Relaxed structures: NiZnAl4

In NiZnAl4, one Ni atom in 4 was replaced by Mn, Fe or Cu. All runs used one cell of 24 atoms, in which the atoms and the lattice relaxed.

Mn substituting for Ni in NiZnAl4 (I422), 1 in 4, spin-polarized, relaxed in PBEsol (VASP):
{"group": "I422", "cell": {"a": 8.585, "c": 9.53}, "sites": [["Al", "16k", 0.0899, 0.2523, 0.3744], ["Al", "16k", 0.0931, 0.2492, 0.877], ["Mn", "2a", 0, 0, 0], ["Ni", "2b", 0, 0, 0.5], ["Ni", "4d", 0, 0.5, 0.25], ["Zn", "4c", 0, 0.5, 0], ["Zn", "4e", 0, 0, 0.252]]}

Fe substituting for Ni in NiZnAl4 (I422), 1 in 4, relaxed in PBEsol (VASP):
{"group": "I422", "cell": {"a": 8.581, "c": 9.489}, "sites": [["Al", "16k", 0.0912, 0.2516, 0.3748], ["Al", "16k", 0.0922, 0.247, 0.8779], ["Fe", "2a", 0, 0, 0], ["Ni", "2b", 0, 0, 0.5], ["Ni", "4d", 0, 0.5, 0.25], ["Zn", "4c", 0, 0.5, 0], ["Zn", "4e", 0, 0, 0.252]]}

Cu substituting for Ni in NiZnAl4 (I422), 1 in 4, relaxed in PBEsol (VASP):
{"group": "I422", "cell": {"a": 8.57, "c": 9.637}, "sites": [["Al", "16k", 0.092, 0.2498, 0.3753], ["Al", "16k", 0.0937, 0.2548, 0.8714], ["Cu", "2a", 0, 0, 0], ["Ni", "2b", 0, 0, 0.5], ["Ni", "4d", 0, 0.5, 0.25], ["Zn", "4c", 0, 0.5, 0], ["Zn", "4e", 0, 0, 0.2496]]}
